Trigonal Rh2CuAl4 from first principles

Rh2CuAl4 was built from Ni2CuAl4 (R-3m) by replacing Ni by Rh.

How was it computed?
The geometry is from r2SCAN (VASP, 500 eV cutoff) under symmetry constraints. Values from PBEsol (VASP) and the machine-learned potential MACE-MPA-0 follow a separate relaxation.

Computing times, on virtual CPUs of a shared Intel Xeon server
Method | k-points | One run
r2SCAN (VASP) | 11×11×11 | not given
PBEsol (VASP) | 11×11×11 | not given
HLE17 (VASP) | 11×11×11 | not given
MACE-MPA-0 | n/a | under 1 s on 1 CPU
PBEsol+DMFT (w2dynamics) | 10×10×10 | 6.4 min on 8 CPUs
One run is the wall time to compute the 7-atom cell from scratch, at fixed geometry with those k-points, plus any analysis of its bands, orbitals and charges, which differs between methods. DMFT's k-points and times are for primitive cells, which can have fewer atoms, and one run covers its bands and all the iterations of its loop.

The density of states is a broadened average over interpolated bands, and can be 20% or more from the value at the Fermi level itself.

Where are the atoms?
The crystal is trigonal (R-3m). Its primitive cell in extended XYZ format, in Å:
7
Lattice="4.1947 0 0 -2.0973 -3.6327 0 0 2.4218 -6.617" pbc="T T T"
Al 2.097 -1.211 -4.019
Al 0 0 -2.598
Al 2.097 1.211 -5.541
Al 0 -2.422 -1.076
Rh 2.097 -1.211 -1.511
Rh 0 0 -5.106
Cu 0 0 0

What does the calculation predict?
Property | r2SCAN | PBEsol | MACE-MPA-0
Formation energy (eV/atom) | −0.769 | −0.705 | −0.699
Volume per atom (Å³) | 14.40 | 14.35 | 14.69
Bulk modulus (GPa) | n/a | n/a | 145
Density of states at E_F (states/eV per atom) | 0.26 | 0.28 | n/a

It has no band gap in r2SCAN. Dynamical mean-field theory (PBEsol+DMFT in w2dynamics; U = 4.5 eV and J = 0.67 eV on Rh d) describes the paramagnet at 600 K. Such results depend on U and J. The paramagnet is a Fermi liquid. It has a mass enhancement of 1.0 and no large unscreened d moment.

What is known of its stability?
At 0 K, MACE-MPA-0 finds no imaginary vibration in a supercell of 28 atoms.